Relaxed structures: VIr3

In VIr3, every Ir atom was replaced by Cu or Ru. Each began in the structure of VIr3, and the atoms and the lattice relaxed within its symmetry.

VIr3 (Pm-3m), relaxed in PBEsol (GPAW):
{"group": "Pm-3m", "cell": {"a": 3.795}, "sites": [["Ir", "3c", 0, 0.5, 0.5], ["V", "1a", 0, 0, 0]]}

VIr3 (Pm-3m), relaxed in WC (Quantum ESPRESSO):
{"group": "Pm-3m", "cell": {"a": 3.804}, "sites": [["Ir", "3c", 0, 0.5, 0.5], ["V", "1a", 0, 0, 0]]}

VCu3 (Pm-3m), spin-polarized, relaxed in PBEsol (GPAW):
{"group": "Pm-3m", "cell": {"a": 3.678}, "sites": [["Cu", "3c", 0, 0.5, 0.5], ["V", "1a", 0, 0, 0]]}

VCu3 (Pm-3m), spin-polarized, relaxed in WC (Quantum ESPRESSO):
{"group": "Pm-3m", "cell": {"a": 3.665}, "sites": [["Cu", "3c", 0, 0.5, 0.5], ["V", "1a", 0, 0, 0]]}

VRu3 (Pm-3m), relaxed in PBEsol (GPAW):
{"group": "Pm-3m", "cell": {"a": 3.758}, "sites": [["Ru", "3c", 0, 0.5, 0.5], ["V", "1a", 0, 0, 0]]}

VRu3 (Pm-3m), relaxed in WC (Quantum ESPRESSO):
{"group": "Pm-3m", "cell": {"a": 3.765}, "sites": [["Ru", "3c", 0, 0.5, 0.5], ["V", "1a", 0, 0, 0]]}

VCu3 (Pm-3m), held on the lattice of VIr3, spin-polarized, relaxed in PBEsol (GPAW):
{"group": "Pm-3m", "cell": {"a": 3.795}, "sites": [["Cu", "3c", 0, 0.5, 0.5], ["V", "1a", 0, 0, 0]]}

VCu3 (Pm-3m), held on the lattice of VIr3, spin-polarized, relaxed in WC (Quantum ESPRESSO):
{"group": "Pm-3m", "cell": {"a": 3.804}, "sites": [["Cu", "3c", 0, 0.5, 0.5], ["V", "1a", 0, 0, 0]]}
